Relaxed structures: Ti2CN

Biaxial strain was applied to Ti2CN in the (0001) plane. Positive strain is tensile. Indices refer to the conventional cell of the ordered crystal (R-3m). On the cubic axes of the simpler crystal in which C and N aren't told apart, (0001) is of the type {111}. The atoms and the rest of the lattice relaxed, so that the only stress is the imposed one.

Ti2CN (R-3m), +1% biaxial strain in the (0001) plane, relaxed in PBEsol (Quantum ESPRESSO):
{"group": "R-3m", "cell": {"a": 3.032, "c": 14.65}, "sites": [["C", "3a", 0, 0, 0], ["N", "3b", 0, 0, 0.5], ["Ti", "6c", 0, 0, 0.2504]]}

Ti2CN (R-3m), +2% biaxial strain in the (0001) plane, relaxed in PBEsol (Quantum ESPRESSO):
{"group": "R-3m", "cell": {"a": 3.062, "c": 14.57}, "sites": [["C", "3a", 0, 0, 0], ["N", "3b", 0, 0, 0.5], ["Ti", "6c", 0, 0, 0.2503]]}

Ti2CN (R-3m), +3% biaxial strain in the (0001) plane, relaxed in PBEsol (Quantum ESPRESSO):
{"group": "R-3m", "cell": {"a": 3.092, "c": 14.493}, "sites": [["C", "3a", 0, 0, 0], ["N", "3b", 0, 0, 0.5], ["Ti", "6c", 0, 0, 0.2503]]}

Ti2CN (R-3m), +3% biaxial strain in the (0001) plane, other dimensions held, relaxed in PBEsol (Quantum ESPRESSO):
{"group": "R-3m", "cell": {"a": 3.092, "c": 14.736}, "sites": [["C", "3a", 0, 0, 0], ["N", "3b", 0, 0, 0.5], ["Ti", "6c", 0, 0, 0.2505]]}
